Relaxed structures: RuNiCl6

In a sheet of RuNiCl6, every Cl atom was replaced by F, Br or I. Each began in the structure of RuNiCl6, and the atoms and the in-plane lattice relaxed within its symmetry.

A sheet of RuNiF6, spin-polarized, not the ground state, relaxed in PBEsol (GPAW):
8
Lattice="5.2597 0 0 -2.6299 4.5551 0 0 0 15.0007" pbc="T T F"
F 1.929 0.047 6.467
F 4.254 1.647 6.467
F 1.706 2.861 6.467
Ru 2.63 1.518 7.5
Ni 0 3.037 7.5
F 3.33 0.047 8.534
F 1.006 1.647 8.534
F 3.554 2.861 8.534

A sheet of RuNiBr6, spin-polarized, relaxed in PBEsol (GPAW) (doubtful):
8
Lattice="6.2531 0 0 -3.1265 5.4153 0 0 0 15.6959" pbc="T T F"
Br -1.084 1.909 6.471
Br 2.015 3.522 6.471
Br -0.931 5.4 6.471
Ru 3.127 1.805 7.848
Ni 0 3.61 7.848
Br 1.084 1.909 9.224
Br -2.015 3.522 9.224
Br 0.931 5.4 9.224

A sheet of RuNiI6, spin-polarized, relaxed in PBEsol (GPAW):
8
Lattice="6.7166 0 0 -3.3583 5.8167 0 0 0 15.9607" pbc="T T F"
I -1.157 2.064 6.503
I 2.15 3.783 6.503
I -0.993 5.787 6.503
Ru 3.358 1.939 7.98
Ni 0 3.878 7.98
I 1.157 2.064 9.458
I -2.15 3.783 9.458
I 0.993 5.787 9.458

A sheet of RuNiBr6, held on the lattice of RuNiCl6, relaxed in PBEsol (GPAW):
8
Lattice="5.8803 0 0 -2.9402 5.0925 0 0 0 15.6724" pbc="T T F"
Br -0.959 1.746 6.413
Br 1.908 3.388 6.413
Br -0.948 5.05 6.413
Ru 2.94 1.697 7.836
Ni 0 3.395 7.836
Br 0.959 1.746 9.259
Br -1.908 3.388 9.259
Br 0.948 5.05 9.259
